Relaxed structures: MgNiZn11

One point defect at a time was put into MgNiZn11: Zn vacancy (next to 2 Mg, 1 Ni and 9 Zn); O interstitial. The perfect cell has 26 atoms. Its lattice was held, and the atoms relaxed.

MgNiZn11 (P-1), relaxed in r2SCAN:
{"group": "P-1", "cell": {"a": 4.989, "b": 6.552, "c": 6.69, "alpha": 81.91, "beta": 68.11, "gamma": 67.81}, "sites": [["Mg", "1a", 0, 0, 0], ["Ni", "1c", 0, 0.5, 0], ["Zn", "1b", 0, 0, 0.5], ["Zn", "1e", 0.5, 0.5, 0], ["Zn", "1f", 0.5, 0, 0.5], ["Zn", "2i", 0.0064, 0.3558, 0.6588], ["Zn", "2i", 0.2753, 0.2184, 0.2142], ["Zn", "2i", 0.3351, 0.6442, 0.6587], ["Zn", "2i", 0.4899, 0.2186, 0.7853]]}

MgNiZn11 (P-1), relaxed in PBEsol:
{"group": "P-1", "cell": {"a": 4.966, "b": 6.52, "c": 6.686, "alpha": 81.91, "beta": 68.2, "gamma": 67.72}, "sites": [["Mg", "1a", 0, 0, 0], ["Ni", "1c", 0, 0.5, 0], ["Zn", "1b", 0, 0, 0.5], ["Zn", "1e", 0.5, 0.5, 0], ["Zn", "1f", 0.5, 0, 0.5], ["Zn", "2i", 0.005, 0.3561, 0.6589], ["Zn", "2i", 0.2761, 0.2178, 0.214], ["Zn", "2i", 0.3359, 0.6439, 0.659], ["Zn", "2i", 0.4897, 0.2178, 0.7863]]}

A neutral Zn vacancy (next to 2 Mg, 1 Ni and 9 Zn) in MgNiZn11 (P-1), 26-atom cell, relaxed in r2SCAN:
25
Lattice="-2.6156 0 -6.0241 -2.4943 6.2076 0.0414 7.3617 0 -6.1896" pbc="T T T"
Zn 2.031 3.979 -9.985
Zn 1.065 0.092 -9.077
Ni 1.095 6.158 -9.146
Zn 2.597 2.105 -8.301
Zn -0.214 4.12 -8.197
Zn 4.918 1.232 -7.468
Zn 2.333 4.784 -7.505
Zn -0.307 1.481 -7.397
Zn -2.667 5.048 -7.195
Mg 4.842 6.152 -6.179
Mg 2.426 0.009 -6.139
Zn 3.625 3.048 -6.145
Zn 1.077 3.122 -6.058
Zn -3.829 3.22 -5.888
Zn -1.398 3.32 -5.879
Zn -0.026 1.104 -4.884
Zn 4.999 1.351 -4.819
Zn 2.377 4.912 -4.814
Zn -2.506 2.022 -3.9
Zn 2.255 2.124 -3.948
Zn -0.201 4.223 -3.835
Zn -3.752 5.979 -3.151
Ni 1.161 0.06 -2.977
Zn -0.117 2.112 -2.212
Zn -2.313 4.057 -2.162

A neutral Zn vacancy (next to 2 Mg, 1 Ni and 9 Zn) in MgNiZn11 (P-1), 26-atom cell, relaxed in PBEsol:
25
Lattice="-2.5985 0 -5.9888 -2.4827 6.2078 0.0431 7.3321 0 -6.1613" pbc="T T T"
Zn 4.836 2.022 -10.032
Zn 2.04 3.979 -9.931
Ni 1.093 6.158 -9.092
Zn 1.066 0.084 -9.026
Zn 2.562 2.099 -8.252
Zn -0.209 4.117 -8.157
Zn 2.329 4.786 -7.459
Zn 4.899 1.233 -7.433
Zn -0.291 1.505 -7.366
Zn -2.647 5.084 -7.112
Mg 4.821 6.163 -6.152
Mg 2.436 0 -6.115
Zn 3.61 3.045 -6.118
Zn 1.073 3.122 -6.009
Zn -3.81 3.23 -5.852
Zn -1.389 3.32 -5.835
Zn -0.006 1.051 -4.887
Zn 4.976 1.346 -4.804
Zn 2.373 4.917 -4.797
Zn 2.255 2.115 -3.934
Zn -0.188 4.228 -3.802
Zn -3.736 5.978 -3.139
Ni 1.157 0.062 -2.95
Zn -0.121 2.112 -2.209
Zn -2.301 4.061 -2.159

A neutral O interstitial in MgNiZn11 (P-1), 26-atom cell, relaxed in r2SCAN:
27
Lattice="-2.6156 0 -6.0241 -2.4943 6.2076 0.0414 7.3617 0 -6.1896" pbc="T T T"
O 3.996 1.335 -11.649
Zn 2.29 4.132 -10.016
Ni 1.022 6.109 -8.975
Zn 2.286 2.112 -8.363
Zn 0.033 3.956 -8.244
Zn 4.636 1.393 -7.57
Zn -2.624 4.744 -7.443
Zn -0.153 1.224 -7.343
Zn 2.354 4.891 -7.34
Mg -0.098 6.139 -6.165
Zn 1.217 2.994 -6.089
Zn 3.667 3.105 -6.086
Zn -1.244 3.162 -6.096
Zn 4.802 1.143 -4.864
Zn 0.008 1.254 -4.757
Zn 2.446 4.745 -4.699
Zn -2.567 4.873 -4.736
Zn 2.414 2.02 -3.957
Zn -0.201 4.071 -3.969
Zn -2.464 2.085 -3.848
Zn 1.2 6.106 -3.035
Ni -1.298 6.156 -2.966
Zn -1.271 0.001 -2.939
Zn 0.233 2.154 -2.265
Zn -2.534 4.022 -2.208
Mg -2.335 6.02 -0.164
Zn -1.267 3.166 -0.075

A neutral O interstitial in MgNiZn11 (P-1), 26-atom cell, relaxed in PBEsol:
27
Lattice="-2.5985 0 -5.9888 -2.4827 6.2078 0.0431 7.3321 0 -6.1613" pbc="T T T"
O 3.974 1.34 -11.637
Zn 2.286 4.114 -9.957
Zn -1.399 6.119 -9.004
Ni 1.036 6.117 -8.929
Zn 2.313 2.109 -8.3
Zn 0.018 3.968 -8.198
Zn 4.671 1.373 -7.504
Zn -2.593 4.753 -7.397
Zn -0.149 1.234 -7.313
Zn 2.35 4.88 -7.307
Zn 1.201 3.006 -6.056
Zn -1.253 3.137 -6.053
Zn 3.641 3.086 -6.06
Mg -0.086 6.148 -6.122
Zn 4.785 1.169 -4.816
Zn 0.004 1.247 -4.741
Zn 2.448 4.765 -4.686
Zn -2.529 4.874 -4.712
Zn -0.167 4.079 -3.951
Zn 2.39 2.03 -3.93
Zn -2.477 2.067 -3.822
Ni -1.29 6.158 -2.954
Zn -3.751 6.191 -2.898
Zn 0.19 2.142 -2.246
Zn -2.504 4.015 -2.202
Mg -2.319 6.001 -0.157
Zn -1.273 3.201 -0.062
